Relaxed structures: InGaS2

In a sheet of InGaS2, every S atom was replaced by Se or Te. Each began in the structure of InGaS2, and the atoms and the in-plane lattice relaxed within its symmetry.

A sheet of InGaS2, relaxed in r2SCAN (VASP):
4
Lattice="3.7269 0 0 -1.8634 3.2276 0 0 0 17.9447" pbc="T T F"
S 1.863 1.076 6.52
Ga 0 0 7.537
In 0 0 10.163
S 1.863 1.076 11.417

A sheet of InGaSe2, relaxed in r2SCAN (VASP):
4
Lattice="3.8945 0 0 -1.9473 3.3728 0 0 0 18.1942" pbc="T T F"
Se 1.947 1.124 6.556
Ga 0 0 7.667
In 0 0 10.288
Se 1.947 1.124 11.626

A sheet of InGaSe2, held on the lattice of InGaS2, relaxed in r2SCAN (VASP):
4
Lattice="3.7269 0 0 -1.8635 3.2276 0 0 0 17.9447" pbc="T T F"
Se 1.863 1.076 6.358
Ga 0 0 7.539
In 0 0 10.154
Se 1.863 1.076 11.586
